Relaxed structures: AlN

Biaxial strain was applied to AlN in the (001) plane. Positive strain is tensile. The atoms and the rest of the lattice relaxed, so that the only stress is the imposed one.

AlN (Fm-3m), -1% biaxial strain in the (001) plane, relaxed in PBE (VASP):
{"group": "I4/mmm", "cell": {"a": 2.849, "c": 4.102}, "sites": [["Al", "2b", 0, 0, 0.5], ["N", "2a", 0, 0, 0]]}

AlN (Fm-3m), -2% biaxial strain in the (001) plane, relaxed in PBE (VASP):
{"group": "I4/mmm", "cell": {"a": 2.82, "c": 4.138}, "sites": [["Al", "2b", 0, 0, 0.5], ["N", "2a", 0, 0, 0]]}

AlN (Fm-3m), -3% biaxial strain in the (001) plane, relaxed in PBE (VASP):
{"group": "I4/mmm", "cell": {"a": 2.791, "c": 4.175}, "sites": [["Al", "2b", 0, 0, 0.5], ["N", "2a", 0, 0, 0]]}

AlN (Fm-3m), -3% biaxial strain in the (001) plane, other dimensions held, relaxed in PBE (VASP):
{"group": "I4/mmm", "cell": {"a": 2.791, "c": 4.069}, "sites": [["Al", "2b", 0, 0, 0.5], ["N", "2a", 0, 0, 0]]}
